Relaxed structures: CsCdBr3

In CsCdBr3, every Cd atom was replaced by Mg or Ca. Each began in the structure of CsCdBr3, and the atoms and the lattice relaxed within its symmetry.

CsCaBr3 (P63/mmc), relaxed in PBE (VASP):
{"group": "P6_3/mmc", "cell": {"a": 7.987, "c": 7.244}, "sites": [["Br", "6h", 0.1641, 0.3281, 0.25], ["Ca", "2a", 0, 0, 0], ["Cs", "2d", "1/3", "2/3", 0.75]]}

CsMgBr3 (P63/mmc), held on the lattice of CsCdBr3, relaxed in PBE (VASP):
{"group": "P6_3/mmc", "cell": {"a": 7.893, "c": 6.914}, "sites": [["Br", "6h", 0.1541, 0.3082, 0.25], ["Cs", "2d", "1/3", "2/3", 0.75], ["Mg", "2a", 0, 0, 0]]}
